Crystal record: BiAs3Te6 (P21/m)

BiAs3Te6 was modelled from SbAs3Te6 (P21/m) by replacing Sb by Bi.

Method
The geometry is from r2SCAN (VASP, 450 eV cutoff) under symmetry constraints. Single-point runs followed with the hybrid HSE06 (PySCF).

Computing times, on virtual CPUs of a shared Intel Xeon server
Method | k-points | One run
r2SCAN (VASP) | 2×5×2 | not given
r2SCAN (GPAW) | 2×5×2 | 19 min on 8 CPUs
GLLB-SC (GPAW) | 2×5×2 | 4.8 min on 2 CPUs
HSE06 (PySCF) | 1×3×1 | not given
HSEsol (VASP) | 1×3×1 | not given
One run is the wall time to compute the 20-atom cell from scratch, at fixed geometry with those k-points, plus any analysis of its bands, orbitals and charges, which differs between methods.

An atom moved by 0.9 Å as the cell relaxed, so its bonds may not be those that it was built with. The cell's proportions changed by 43% as it relaxed. The HSE06 k-mesh misses a band edge, which was reached by a step of 0.28 eV along the r2SCAN bands. Spin-orbit coupling is left out of the properties listed below, though the crystal holds Bi and Te.

Structure
The crystal is monoclinic (P21/m). Its primitive cell in extended XYZ format, in Å:
20
Lattice="10.816 0 0.5665 0 4.1367 0 -2.5606 0 14.9815" pbc="T T T"
As 1.651 3.103 14.213
As 6.605 1.034 1.335
As 4.425 3.103 9.646
As 3.83 1.034 5.902
As 9.182 3.103 3.32
As -0.927 1.034 12.228
Bi 0.414 3.103 6.803
Bi 7.841 1.034 8.745
Te -1.19 3.103 9.496
Te 9.445 1.034 6.052
Te -1.36 3.103 13.96
Te 9.616 1.034 1.588
Te 2.574 3.103 4.529
Te 5.681 1.034 11.019
Te 4.374 3.103 14.376
Te 3.881 1.034 1.172
Te 5.789 3.103 7.369
Te 2.467 1.034 8.179
Te 6.577 3.103 3.456
Te 1.678 1.034 12.092

Properties
Property | r2SCAN | HSE06
Band gap (eV) | 0.44 | 0.65
Formation energy (eV/atom) | −0.041 | n/a
Volume per atom (Å³) | 33.82 | n/a
Harmonic-mean electron mass (m_e) | 0.189 | n/a

In r2SCAN the gap is indirect; the valence edge is mainly Te p; the conduction edge is mainly As p and Te p. PBEsol in the program GPAW disagrees on the volume per atom, giving 30.61 Å³.

Stability
At 0 K, the machine-learned potential PET-MAD-S 1.6 finds no imaginary vibration in a supercell of 80 atoms.